Relaxed structures: LiInAsCl

In LiInAsCl, one Cl atom in 7 was replaced by Se or I. All runs used one cell of 28 atoms, in which the atoms and the lattice relaxed.

Se substituting for Cl in LiInAsCl (R3m), 1 in 7, spin-polarized, relaxed in PBEsol (VASP):
{"group": "R3", "cell": {"a": 11.021, "c": 20.5}, "sites": [["As", "3a", 0, 0, 0.7648], ["As", "9b", 0.0491, 0.2416, 0.4328], ["As", "9b", 0.1519, 0.711, 0.7657], ["Cl", "9b", 0.0442, 0.2326, 0.9388], ["Cl", "9b", 0.1431, 0.7096, 0.2714], ["In", "3a", 0, 0, 0.1626], ["In", "9b", 0.054, 0.2413, 0.8088], ["In", "9b", 0.141, 0.7153, 0.1403], ["Li", "3a", 0, 0, 0.6362], ["Li", "9b", 0.0496, 0.2446, 0.3047], ["Li", "9b", 0.141, 0.7111, 0.6378], ["Se", "3a", 0, 0, 0.2857]]}

I substituting for Cl in LiInAsCl (R3m), 1 in 7, relaxed in PBEsol (VASP):
{"group": "R3", "cell": {"a": 11.203, "c": 20.367}, "sites": [["As", "3a", 0, 0, 0.2325], ["As", "9b", 0.0485, 0.809, 0.9014], ["As", "9b", 0.1412, 0.4263, 0.231], ["Cl", "9b", 0.044, 0.8121, 0.3939], ["Cl", "9b", 0.1449, 0.4356, 0.7257], ["I", "3a", 0, 0, 0.7194], ["In", "3a", 0, 0, 0.8625], ["In", "9b", 0.0482, 0.809, 0.5275], ["In", "9b", 0.1447, 0.4287, 0.8584], ["Li", "3a", 0, 0, 0.3616], ["Li", "9b", 0.0442, 0.8054, 0.0292], ["Li", "9b", 0.1169, 0.396, 0.3577]]}
